Crystal record: In5Ga3Sb8 (C2/m)

The starting structure is that of InSb (Fm-3m), with 3/8 of the In replaced by Ga in one ordered arrangement.

How was it computed?
We optimised the atoms and lattice with plane-wave r2SCAN in our DFT code, keeping the symmetry. For comparison we relaxed it with the hybrid HSE06 (our DFT code), PBEsol (our DFT code) and the machine-learned potential SevenNet-0.

Computing times, on virtual CPUs of a shared AMD EPYC server
Method | k-points | One run
r2SCAN (our DFT code) | 5×5×5 | 1.9 min on 2 CPUs
r2SCAN (VASP) | 5×5×5 | not given
PBEsol (our DFT code) | 5×5×5 | 68 s on 2 CPUs
r2SCAN+rVV10 (our DFT code) | 5×5×5 | 62 s on 2 CPUs
HISS (our DFT code) | 5×5×5 | 81 s on 16 CPUs
HSE06 (our DFT code) | 5×5×5 | 82 s on 16 CPUs
HSE06 (VASP) | 6×6×6 | not given
SevenNet-0 | n/a | under 1 s on 1 CPU
One run is the wall time to compute the 16-atom cell from scratch, at fixed geometry with those k-points, plus any analysis of its bands, orbitals and charges, which differs between methods. HSE06 (VASP) takes its exact exchange from every second k-point along each axis.

A machine-learned potential finds that this structure, once disturbed, distorts and gains at least 23 meV per atom. HSE06 tends to make a metal's bands too wide and its moments too large, so a GGA is often nearer to measurement. The density of states is a broadened average over interpolated bands, and can be 20% or more from the value at the Fermi level itself.

What does the calculation predict?
Formation energy (eV/atom): r2SCAN gives 0.005, HSE06 gives 0.031, PBEsol gives 0.022, SevenNet-0 gives 0.000
Volume per atom (Å³): r2SCAN gives 26.47, HSE06 gives 26.30, PBEsol gives 25.79, SevenNet-0 gives 27.24
Bulk modulus (GPa): SevenNet-0 gives 46
Density of states within 0.4 eV of E_F (states/eV per atom): r2SCAN gives 0.56, HSE06 gives 0.50, PBEsol gives 0.56

It has no band gap in r2SCAN. It has none in HISS or HSE06 either.

What is known of its stability?
At 0 K, SevenNet-0 finds no imaginary vibration at the zone centre.

Where are the atoms?
data_In5Ga3Sb8
_symmetry_space_group_name_H-M 'C2/m'
_symmetry_Int_Tables_number 12
_cell_length_a 14.868
_cell_length_b 8.369
_cell_length_c 7.213
_cell_angle_alpha 90
_cell_angle_beta 109.3
_cell_angle_gamma 90
loop_
_atom_site_label
_atom_site_fract_x
_atom_site_fract_y
_atom_site_fract_z
Ga1 0 0 0
Ga2 0 0.2497 0.5
In1 0.25 0.25 0
In2 0 0.5 0
In3 0.2516 0 0.5135
Sb1 0.118 0.2401 0.2502
Sb2 0.3808 0 0.2672
Sb3 0.1135 0 0.7467